Relaxed structures: MnCu2Ga

Films of MnCu2Ga with (110) faces were cut to different thicknesses. Each has the bulk's composition, and bare surfaces. The in-plane lattice was held at the bulk's, and all atoms relaxed.

The (110) surface of MnCu2Ga (Fm-3m), 4.1 Å film, spin-polarized, relaxed in PBEsol:
8
Lattice="5.8432 0 0 0 4.1318 0 0 0 15.0659" pbc="T T F"
Mn 2.922 2.066 6.39
Ga 0 2.066 6.474
Cu 1.424 0 6.561
Cu 4.419 0 6.561
Cu 1.497 2.066 8.505
Cu 4.346 2.066 8.505
Ga 2.922 0 8.592
Mn 0 0 8.676

The (110) surface of MnCu2Ga (Fm-3m), 6.2 Å film, spin-polarized, relaxed in PBEsol:
12
Lattice="5.8432 0 0 0 4.1318 0 0 0 17.1318" pbc="T T F"
Cu 1.448 0 6.512
Cu 4.395 0 6.512
Ga 0 2.066 6.472
Mn 2.922 2.066 6.452
Mn 0 0 8.566
Ga 2.922 0 8.566
Cu 1.47 2.066 8.566
Cu 4.373 2.066 8.566
Cu 1.448 0 10.619
Cu 4.395 0 10.619
Ga 0 2.066 10.66
Mn 2.922 2.066 10.68

The (110) surface of MnCu2Ga (Fm-3m), 8.3 Å film, spin-polarized, relaxed in PBEsol:
16
Lattice="5.8432 0 0 0 4.1318 0 0 0 19.1978" pbc="T T F"
Ga 0 2.066 6.206
Mn 2.922 2.066 6.374
Cu 1.34 0 6.637
Cu 4.503 0 6.637
Cu 1.371 2.066 8.377
Cu 4.472 2.066 8.377
Ga 2.922 0 8.595
Mn 0 0 8.824
Mn 2.922 2.066 10.373
Ga 0 2.066 10.603
Cu 1.551 0 10.821
Cu 4.292 0 10.821
Cu 1.581 2.066 12.561
Cu 4.262 2.066 12.561
Mn 0 0 12.824
Ga 2.922 0 12.992
